Relaxed structures: PtHg4

In PtHg4, one Pt atom in 5 was replaced by Ni or Pd. All runs used one cell of 25 atoms, in which the atoms and the lattice relaxed.

Ni substituting for Pt in PtHg4 (Im-3m), 1 in 5, relaxed in PBEsol (VASP):
{"group": "R-3m", "cell": {"a": 8.779, "c": 26.861}, "sites": [["Hg", "3b", 0, 0, 0.5], ["Hg", "6c", 0, 0, 0.0972], ["Hg", "6c", 0, 0, 0.2996], ["Hg", "9d", 0, 0.5, 0.5], ["Hg", "18h", 0.0002, 0.5001, 0.0995], ["Hg", "18h", 0.0077, 0.5038, 0.6989], ["Ni", "3a", 0, 0, 0], ["Pt", "6c", 0, 0, 0.199], ["Pt", "6c", 0, 0, 0.3992]]}

Pd substituting for Pt in PtHg4 (Im-3m), 1 in 5, relaxed in PBEsol (VASP):
{"group": "R-3m", "cell": {"a": 8.83, "c": 27.03}, "sites": [["Hg", "3b", 0, 0, 0.5], ["Hg", "6c", 0, 0, 0.0996], ["Hg", "6c", 0, 0, 0.3001], ["Hg", "9d", 0, 0.5, 0.5], ["Hg", "18h", 0.0001, 0.5001, 0.9001], ["Hg", "18h", 0.0012, 0.5006, 0.6998], ["Pd", "3a", 0, 0, 0], ["Pt", "6c", 0, 0, 0.2], ["Pt", "6c", 0, 0, 0.4001]]}
